Relaxed structures: AgBS2

In AgBS2, every Ag atom was replaced by Na, Cu or Au. Each began in the structure of AgBS2, and the atoms and the lattice relaxed within its symmetry.

AgBS2 (Pmc21), unstable to distortion according to a learned potential, relaxed in optB88-vdW (CP2K):
{"group": "Pmc2_1", "cell": {"a": 3.155, "b": 4.123, "c": 12.195}, "sites": [["Ag", "2a", 0, 0.2529, 0.6166], ["B", "2b", 0.5, 0.2483, 0.3153], ["S", "2a", 0, 0.2486, 0.3996], ["S", "2b", 0.5, 0.2474, 0.1686]]}

CuBS2 (Amm2), unstable to distortion according to a learned potential, relaxed in optB88-vdW (CP2K):
{"group": "Amm2", "cell": {"a": 3.113, "b": 3.619, "c": 11.484}, "sites": [["B", "2b", 0.5, 0, 0.0693], ["Cu", "2a", 0, 0, 0.3611], ["S", "2a", 0, 0, 0.1575], ["S", "2b", 0.5, 0, 0.9121]]}

AuBS2 (Pmc21), unstable to distortion according to a learned potential, relaxed in optB88-vdW (CP2K):
{"group": "Pmc2_1", "cell": {"a": 3.066, "b": 4.346, "c": 12.169}, "sites": [["Au", "2a", 0, 0.263, 0.6447], ["B", "2b", 0.5, 0.2371, 0.3066], ["S", "2a", 0, 0.2355, 0.3925], ["S", "2b", 0.5, 0.2377, 0.1562]]}

NaBS2 (Pmc21), held on the lattice of AgBS2, relaxed in rev-vdW-DF2 (VASP):
{"group": "Pmc2_1", "cell": {"a": 3.134, "b": 4.04, "c": 12.093}, "sites": [["B", "2b", 0.5, 0.2447, 0.3124], ["Na", "2a", 0, 0.2566, 0.6216], ["S", "2a", 0, 0.2449, 0.3984], ["S", "2b", 0.5, 0.2435, 0.1676]]}
